Relaxed structures: InGaSSe

In InGaSSe, one Ga atom in 8 (next to 1 Ga and 3 S) was replaced by Zn, Ge or Pb. All runs used one cell of 32 atoms, in which the atoms and the lattice relaxed.

Zn substituting for Ga (next to 1 Ga and 3 S) in InGaSSe (P3m1), 1 in 8, spin-polarized, relaxed in PBE+D3(BJ) (VASP):
{"group": "P3m1", "cell": {"a": 7.656, "c": 15.873}, "sites": [["Ga", "1a", 0, 0, 0.8175], ["Ga", "3d", 0.5012, 0.0025, 0.8248], ["Ga", "3d", 0.5029, 0.0058, 0.6697], ["In", "1b", "1/3", "2/3", 0.1597], ["In", "1b", "1/3", "2/3", 0.3356], ["In", "3d", 0.3336, 0.1668, 0.3358], ["In", "3d", 0.3337, 0.1668, 0.1602], ["S", "1a", 0, 0, 0.0838], ["S", "1b", "1/3", "2/3", 0.6129], ["S", "3d", 0.3385, 0.1692, 0.6105], ["S", "3d", 0.5002, 0.0004, 0.083], ["Se", "1a", 0, 0, 0.4235], ["Se", "1b", "1/3", "2/3", 0.8948], ["Se", "3d", 0.0003, 0.5001, 0.4237], ["Se", "3d", 0.3311, 0.1655, 0.8956], ["Zn", "1a", 0, 0, 0.6621]]}

Ge substituting for Ga (next to 1 Ga and 3 S) in InGaSSe (P3m1), 1 in 8, spin-polarized, relaxed in PBE+D3(BJ) (VASP):
{"group": "P3m1", "cell": {"a": 7.678, "c": 16.044}, "sites": [["Ga", "1a", 0, 0, 0.8235], ["Ga", "3d", 0.0014, 0.5007, 0.8248], ["Ga", "3d", 0.5001, 0.0003, 0.6724], ["Ge", "1a", 0, 0, 0.6625], ["In", "1b", "1/3", "2/3", 0.1599], ["In", "1b", "1/3", "2/3", 0.3335], ["In", "3d", 0.3331, 0.1666, 0.1605], ["In", "3d", 0.3336, 0.1668, 0.3344], ["S", "1a", 0, 0, 0.0847], ["S", "1b", "1/3", "2/3", 0.6111], ["S", "3d", 0.348, 0.174, 0.6095], ["S", "3d", 0.5003, 0.0006, 0.0846], ["Se", "1a", 0, 0, 0.4212], ["Se", "1b", "1/3", "2/3", 0.8968], ["Se", "3d", 0.0008, 0.5004, 0.4208], ["Se", "3d", 0.3334, 0.1667, 0.8952]]}

Pb substituting for Ga (next to 1 Ga and 3 S) in InGaSSe (P3m1), 1 in 8, spin-polarized, relaxed in PBE+D3(BJ) (VASP):
{"group": "P3m1", "cell": {"a": 7.735, "c": 16.111}, "sites": [["Ga", "1a", 0, 0, 0.8452], ["Ga", "3d", 0.5004, 0.0008, 0.8231], ["Ga", "3d", 0.5036, 0.0072, 0.6699], ["In", "1b", "1/3", "2/3", 0.1597], ["In", "1b", "1/3", "2/3", 0.3323], ["In", "3d", 0.3334, 0.1667, 0.1604], ["In", "3d", 0.3338, 0.1669, 0.3338], ["Pb", "1a", 0, 0, 0.6694], ["S", "1a", 0, 0, 0.0857], ["S", "1b", "1/3", "2/3", 0.6144], ["S", "3d", 0.3679, 0.1839, 0.6022], ["S", "3d", 0.5001, 0.0002, 0.0858], ["Se", "1a", 0, 0, 0.4192], ["Se", "1b", "1/3", "2/3", 0.8926], ["Se", "3d", 0.0017, 0.5008, 0.4187], ["Se", "3d", 0.3469, 0.1734, 0.9]]}
